Relaxed structures: Hf4O5

In Hf4O5, a fraction x of the O atoms was replaced by N. Every composition used one cell of 9 atoms with 5 of these sites, and the atoms and the lattice relaxed.

Hf4O3N2 (C2/m), relaxed in PBEsol (VASP):
{"group": "C2/m", "cell": {"a": 9.82, "b": 4.373, "c": 6.922, "beta": 133.95}, "sites": [["Hf", "4i", 0.1046, 0, 0.4062], ["Hf", "4i", 0.217, 0.5, 0.824], ["N", "4i", 0.1945, 0, 0.7919], ["O", "2a", 0, 0, 0], ["O", "4i", 0.0896, 0.5, 0.3983]]}

Hf4O2N3 (Cm), relaxed in PBEsol (VASP):
{"group": "Cm", "cell": {"a": 9.91, "b": 4.385, "c": 6.998, "beta": 134.85}, "sites": [["Hf", "2a", 0.1032, 0, 0.4077], ["Hf", "2a", 0.2154, 0.5, 0.8206], ["Hf", "2a", 0.2987, 0, 0.1867], ["Hf", "2a", 0.3883, 0.5, 0.5887], ["N", "2a", 0.0981, 0.5, 0.407], ["N", "2a", 0.1905, 0, 0.7905], ["N", "2a", 0.3051, 0.5, 0.2077], ["O", "2a", 0.4031, 0, 0.5962], ["O", "2a", 0.4976, 0.5, 0.9949]]}

Hf4ON4 (I4/m), relaxed in PBEsol (VASP):
{"group": "I4/m", "cell": {"a": 7.018, "c": 4.411}, "sites": [["Hf", "8h", 0.1088, 0.2994, 0], ["N", "8h", 0.1014, 0.3104, 0.5], ["O", "2a", 0, 0, 0]]}

Hf4N5 (I4/m), relaxed in PBEsol (VASP):
{"group": "I4/m", "cell": {"a": 7.086, "c": 4.396}, "sites": [["Hf", "8h", 0.1034, 0.2906, 0], ["N", "2a", 0, 0, 0], ["N", "8h", 0.1077, 0.3159, 0.5]]}
